Relaxed structures: Nb3Sb

In Nb3Sb, a fraction x of the Sb atoms was replaced by Bi. Every composition used one cell of 8 atoms with 2 of these sites, and the atoms and the lattice relaxed.

Nb3Sb (Pm-3n), relaxed in PBE (our DFT code):
{"group": "Pm-3n", "cell": {"a": 5.295}, "sites": [["Nb", "6c", 0, 0.5, 0.25], ["Sb", "2a", 0, 0, 0]]}

Nb3Sb (Pm-3n), relaxed in PW91 (Quantum ESPRESSO):
{"group": "Pm-3n", "cell": {"a": 5.293}, "sites": [["Nb", "6c", 0, 0.5, 0.25], ["Sb", "2a", 0, 0, 0]]}

Nb6BiSb (Pm-3), relaxed in PBE (our DFT code):
{"group": "Pm-3", "cell": {"a": 5.334}, "sites": [["Bi", "1a", 0, 0, 0], ["Nb", "6f", 0, 0.5, 0.253], ["Sb", "1b", 0.5, 0.5, 0.5]]}

Nb6BiSb (Pm-3), relaxed in PW91 (Quantum ESPRESSO):
{"group": "Pm-3", "cell": {"a": 5.332}, "sites": [["Bi", "1a", 0, 0, 0], ["Nb", "6f", 0, 0.5, 0.253], ["Sb", "1b", 0.5, 0.5, 0.5]]}

Nb3Bi (Pm-3n), relaxed in PBE (our DFT code):
{"group": "Pm-3n", "cell": {"a": 5.373}, "sites": [["Bi", "2a", 0, 0, 0], ["Nb", "6c", 0, 0.5, 0.25]]}

Nb3Bi (Pm-3n), relaxed in PW91 (Quantum ESPRESSO):
{"group": "Pm-3n", "cell": {"a": 5.37}, "sites": [["Bi", "2a", 0, 0, 0], ["Nb", "6c", 0, 0.5, 0.25]]}
